Relaxed structures: Hf3Zr2C5

One point defect at a time was put into Hf3Zr2C5: Hf vacancy (site 2 of 2); H interstitial. The perfect cell has 50 atoms. Its lattice was held, and the atoms relaxed.

Hf3Zr2C5 (I4/mmm), relaxed in PBEsol:
{"group": "I4/mmm", "cell": {"a": 3.276, "c": 23.153}, "sites": [["C", "2b", 0, 0, 0.5], ["C", "4e", 0, 0, 0.1002], ["C", "4e", 0, 0, 0.2994], ["Hf", "2a", 0, 0, 0], ["Hf", "4e", 0, 0, 0.2003], ["Zr", "4e", 0, 0, 0.3998]]}

A neutral Hf vacancy (site 2 of 2) in Hf3Zr2C5 (I4/mmm), 50-atom cell, relaxed in r2SCAN:
{"group": "I4/m", "cell": {"a": 7.384, "c": 23.339}, "sites": [["C", "2b", 0, 0, 0.5], ["C", "4e", 0, 0, 0.1061], ["C", "4e", 0, 0, 0.3001], ["C", "8h", 0.1041, 0.6828, 0], ["C", "16i", 0.1, 0.6989, 0.201], ["C", "16i", 0.1034, 0.6999, 0.4001], ["Hf", "4e", 0, 0, 0.201], ["Hf", "8h", 0.1084, 0.6997, 0.5], ["Hf", "16i", 0.0999, 0.6991, 0.2999], ["Zr", "4e", 0, 0, 0.3998], ["Zr", "16i", 0.0982, 0.7038, 0.0995]]}

A neutral Hf vacancy (site 2 of 2) in Hf3Zr2C5 (I4/mmm), 50-atom cell, relaxed in PBEsol:
{"group": "I4/m", "cell": {"a": 7.325, "c": 23.153}, "sites": [["C", "2b", 0, 0, 0.5], ["C", "4e", 0, 0, 0.1052], ["C", "4e", 0, 0, 0.3], ["C", "8h", 0.1037, 0.6848, 0], ["C", "16i", 0.1, 0.6991, 0.2008], ["C", "16i", 0.1027, 0.6998, 0.4001], ["Hf", "4e", 0, 0, 0.201], ["Hf", "8h", 0.108, 0.6998, 0.5], ["Hf", "16i", 0.0999, 0.6992, 0.2999], ["Zr", "4e", 0, 0, 0.3998], ["Zr", "16i", 0.0986, 0.7031, 0.0997]]}

A neutral H interstitial in Hf3Zr2C5 (I4/mmm), 50-atom cell, relaxed in r2SCAN:
51
Lattice="3.3022 6.6043 0 6.6043 -3.3022 0 -1.6511 4.9532 -11.6694" pbc="T T T"
Hf 1.618 4.93 -11.598
C 4.921 1.662 -9.341
Zr 3.276 3.309 -9.33
Zr 6.569 3.317 -9.337
C 1.619 4.959 -9.337
C 4.922 4.965 -9.342
Zr 3.272 6.619 -9.336
Zr 6.573 6.616 -9.343
C 1.618 8.266 -9.342
C 4.92 8.264 -9.341
Zr 3.264 9.911 -9.332
Hf 4.921 1.669 -7.01
C -0.033 3.319 -6.998
C 3.271 3.319 -6.996
C 6.573 3.32 -7
Hf 1.619 4.97 -7.004
Hf 4.921 4.97 -7.009
Hf 8.222 4.969 -7.01
C 3.269 6.621 -6.999
C 6.571 6.623 -6.999
Hf 4.921 8.271 -7.009
Hf 6.571 0.024 -4.702
C 1.614 1.674 -4.7
C 4.926 1.674 -4.699
Hf 3.269 3.324 -4.692
Hf 6.579 3.33 -4.696
C 1.622 4.974 -4.7
C 4.923 4.978 -4.694
C 8.217 4.977 -4.695
Hf 3.266 6.62 -4.696
Hf 6.571 6.63 -4.712
C 3.269 -0.021 -2.384
C 6.57 0.021 -2.358
Zr 1.556 1.701 -2.377
Zr 4.983 1.704 -2.378
Zr 8.233 1.67 -2.354
C 3.268 3.317 -2.353
C 6.579 3.325 -2.354
Zr 4.905 4.963 -2.348
Zr 8.231 4.963 -2.349
C 3.267 6.623 -2.35
H 3.269 0.89 -1.711
C 4.918 -1.64 -0.005
Hf 6.571 0.016 -0.006
C 1.618 1.659 -0.014
C 4.923 1.658 -0.015
C 8.224 1.664 -0.012
Hf 3.267 3.306 -0.014
Hf 6.576 3.309 -0.003
Hf 9.875 3.313 -0.007
C 4.921 4.964 -0.006

A neutral H interstitial in Hf3Zr2C5 (I4/mmm), 50-atom cell, relaxed in PBEsol:
51
Lattice="3.2758 6.5516 0 6.5516 -3.2758 0 -1.6379 4.9137 -11.5767" pbc="T T T"
Hf 1.605 4.889 -11.512
C 4.882 1.648 -9.268
Zr 3.249 3.282 -9.258
Zr 6.517 3.288 -9.264
C 1.606 4.918 -9.26
C 4.883 4.924 -9.269
Zr 3.245 6.564 -9.263
Zr 6.52 6.562 -9.27
C 1.605 8.199 -9.269
C 4.881 8.197 -9.268
Zr 3.239 9.831 -9.26
Hf 4.882 1.655 -6.956
Hf 1.606 4.929 -6.95
Hf 4.882 4.929 -6.955
Hf 8.157 4.929 -6.957
Hf 4.881 8.204 -6.956
C -0.033 3.292 -6.946
C 3.245 3.292 -6.944
C 6.52 3.293 -6.947
C 3.243 6.567 -6.946
C 6.519 6.569 -6.947
Hf 6.518 0.023 -4.662
C 1.601 1.659 -4.661
C 4.886 1.661 -4.661
Hf 3.243 3.297 -4.653
Hf 6.526 3.303 -4.656
C 1.608 4.934 -4.659
C 4.884 4.938 -4.654
C 8.153 4.938 -4.656
Hf 3.24 6.567 -4.656
Hf 6.518 6.578 -4.67
C 3.242 -0.013 -2.357
Zr 1.546 1.683 -2.358
Zr 4.94 1.688 -2.359
C 6.517 0.023 -2.339
Zr 8.166 1.656 -2.335
C 3.242 3.289 -2.335
C 6.529 3.3 -2.335
Zr 4.868 4.925 -2.329
Zr 8.164 4.926 -2.33
C 3.24 6.569 -2.332
H 3.243 0.923 -1.673
C 4.88 -1.629 -0.006
Hf 6.519 0.013 -0.008
C 1.605 1.644 -0.015
C 4.883 1.643 -0.016
C 8.158 1.649 -0.013
Hf 3.242 3.279 -0.015
Hf 6.523 3.281 -0.006
Hf 9.796 3.285 -0.008
C 4.881 4.921 -0.007
